Relaxed structures: K

Films of K with (001) faces were cut to different thicknesses. Each has the bulk's composition, and bare surfaces. The in-plane lattice was held at the bulk's, and all atoms relaxed.

The (001) surface of K (Im-3m), 7.8 Å film, relaxed in r2SCAN (VASP) (doubtful):
3
Lattice="5.3473 0 0 0 5.3473 0 0 0 18.2146" pbc="T T F"
K 2.674 2.674 6.421
K 0 0 9.107
K 2.674 2.674 11.793

The (001) surface of K (Im-3m), 7.8 Å film, relaxed in PBEsol (GPAW):
3
Lattice="5.1717 0 0 0 5.1717 0 0 0 18.2146" pbc="T T F"
K 2.586 2.586 6.434
K 0 0 9.107
K 2.586 2.586 11.781

The (001) surface of K (Im-3m), 10.4 Å film, relaxed in r2SCAN (VASP) (doubtful):
4
Lattice="5.3473 0 0 0 5.3473 0 0 0 20.822" pbc="T T F"
K 2.674 2.674 6.34
K 0 0 9.089
K 2.674 2.674 11.733
K 0 0 14.482

The (001) surface of K (Im-3m), 10.4 Å film, relaxed in PBEsol (GPAW):
4
Lattice="5.1717 0 0 0 5.1717 0 0 0 20.822" pbc="T T F"
K 2.586 2.586 6.409
K 0 0 9.102
K 2.586 2.586 11.72
K 0 0 14.413

The (001) surface of K (Im-3m), 13.0 Å film, relaxed in r2SCAN (VASP) (doubtful):
5
Lattice="5.3473 0 0 0 5.3473 0 0 0 23.4293" pbc="T T F"
K 2.674 2.674 6.473
K 0 0 9.14
K 2.674 2.674 11.715
K 0 0 14.29
K 2.674 2.674 16.956

The (001) surface of K (Im-3m), 13.0 Å film, relaxed in PBEsol (GPAW):
5
Lattice="5.1717 0 0 0 5.1717 0 0 0 23.4293" pbc="T T F"
K 2.586 2.586 6.492
K 0 0 9.132
K 2.586 2.586 11.715
K 0 0 14.297
K 2.586 2.586 16.938

The (001) surface of K (Im-3m), 15.6 Å film, relaxed in r2SCAN (VASP) (doubtful):
6
Lattice="5.3473 0 0 0 5.3473 0 0 0 26.0366" pbc="T T F"
K 2.674 2.674 6.38
K 0 0 9.112
K 2.674 2.674 11.713
K 0 0 14.323
K 2.674 2.674 16.924
K 0 0 19.656

The (001) surface of K (Im-3m), 15.6 Å film, relaxed in PBEsol (GPAW):
6
Lattice="5.1717 0 0 0 5.1717 0 0 0 26.0366" pbc="T T F"
K 2.586 2.586 6.421
K 0 0 9.114
K 2.586 2.586 11.724
K 0 0 14.313
K 2.586 2.586 16.923
K 0 0 19.616
